Relaxed structures: Ge5Si3

In Ge5Si3, one Ge atom in 20 (site 3 of 3) was replaced by P, In or Sb. All runs used one cell of 32 atoms, in which the atoms and the lattice relaxed.

P substituting for Ge (site 3 of 3) in Ge5Si3 (P-4m2), 1 in 20, relaxed in r2SCAN (VASP):
{"group": "I-4m2", "cell": {"a": 7.919, "c": 22.012}, "sites": [["Ge", "2b", 0, 0, 0.5], ["Ge", "4f", 0, 0.5, 0.0015], ["Ge", "8i", 0, 0.2483, 0.937], ["Ge", "8i", 0, 0.2494, 0.4351], ["Ge", "16j", 0.2469, 0.2491, 0.1289], ["P", "2a", 0, 0, 0], ["Si", "2c", 0, 0.5, 0.25], ["Si", "2d", 0, 0.5, 0.75], ["Si", "4e", 0, 0, 0.2524], ["Si", "8i", 0, 0.2484, 0.1921], ["Si", "8i", 0, 0.2537, 0.6895]]}

P substituting for Ge (site 3 of 3) in Ge5Si3 (P-4m2), 1 in 20, relaxed in PBEsol (GPAW):
{"group": "I-4m2", "cell": {"a": 7.938, "c": 22.006}, "sites": [["Ge", "2b", 0, 0, 0.5], ["Ge", "4f", 0, 0.5, 0.0017], ["Ge", "8i", 0, 0.2481, 0.937], ["Ge", "8i", 0, 0.2493, 0.4349], ["Ge", "16j", 0.2465, 0.2489, 0.129], ["P", "2a", 0, 0, 0], ["Si", "2c", 0, 0.5, 0.25], ["Si", "2d", 0, 0.5, 0.75], ["Si", "4e", 0, 0, 0.2529], ["Si", "8i", 0, 0.248, 0.1926], ["Si", "8i", 0, 0.2541, 0.6895]]}

In substituting for Ge (site 3 of 3) in Ge5Si3 (P-4m2), 1 in 20, relaxed in r2SCAN (VASP):
{"group": "I-4m2", "cell": {"a": 7.895, "c": 22.613}, "sites": [["Ge", "2b", 0, 0, 0.5], ["Ge", "4f", 0, 0.5, 0.5004], ["Ge", "8i", 0, 0.2493, 0.4363], ["Ge", "8i", 0, 0.2594, 0.9309], ["Ge", "16j", 0.2458, 0.2465, 0.63], ["In", "2a", 0, 0, 0], ["Si", "2c", 0, 0.5, 0.25], ["Si", "2d", 0, 0.5, 0.75], ["Si", "4e", 0, 0, 0.2466], ["Si", "8i", 0, 0.2451, 0.693], ["Si", "8i", 0, 0.2524, 0.1895]]}

In substituting for Ge (site 3 of 3) in Ge5Si3 (P-4m2), 1 in 20, relaxed in PBEsol (GPAW):
{"group": "I-4m2", "cell": {"a": 7.904, "c": 22.63}, "sites": [["Ge", "2b", 0, 0, 0.5], ["Ge", "4f", 0, 0.5, 0.5004], ["Ge", "8i", 0, 0.2493, 0.4363], ["Ge", "8i", 0, 0.2585, 0.9311], ["Ge", "16j", 0.2457, 0.2464, 0.6301], ["In", "2a", 0, 0, 0], ["Si", "2c", 0, 0.5, 0.25], ["Si", "2d", 0, 0.5, 0.75], ["Si", "4e", 0, 0, 0.2464], ["Si", "8i", 0, 0.245, 0.6933], ["Si", "8i", 0, 0.2526, 0.1896]]}

Sb substituting for Ge (site 3 of 3) in Ge5Si3 (P-4m2), 1 in 20, relaxed in r2SCAN (VASP):
{"group": "I-4m2", "cell": {"a": 7.941, "c": 22.321}, "sites": [["Ge", "2b", 0, 0, 0.5], ["Ge", "4f", 0, 0.5, 0.0012], ["Ge", "8i", 0, 0.2482, 0.4357], ["Ge", "8i", 0, 0.2661, 0.9305], ["Ge", "16j", 0.2454, 0.2487, 0.3694], ["Sb", "2a", 0, 0, 0], ["Si", "2c", 0, 0.5, 0.25], ["Si", "2d", 0, 0.5, 0.75], ["Si", "4e", 0, 0, 0.2486], ["Si", "8i", 0, 0.2481, 0.6923], ["Si", "8i", 0, 0.2508, 0.1909]]}

Sb substituting for Ge (site 3 of 3) in Ge5Si3 (P-4m2), 1 in 20, relaxed in PBEsol (GPAW):
{"group": "I-4m2", "cell": {"a": 7.956, "c": 22.316}, "sites": [["Ge", "2b", 0, 0, 0.5], ["Ge", "4f", 0, 0.5, 0.0014], ["Ge", "8i", 0, 0.2482, 0.4356], ["Ge", "8i", 0, 0.2659, 0.9306], ["Ge", "16j", 0.2455, 0.249, 0.3693], ["Sb", "2a", 0, 0, 0], ["Si", "2c", 0, 0.5, 0.25], ["Si", "2d", 0, 0.5, 0.75], ["Si", "4e", 0, 0, 0.2488], ["Si", "8i", 0, 0.2484, 0.6924], ["Si", "8i", 0, 0.2507, 0.1912]]}
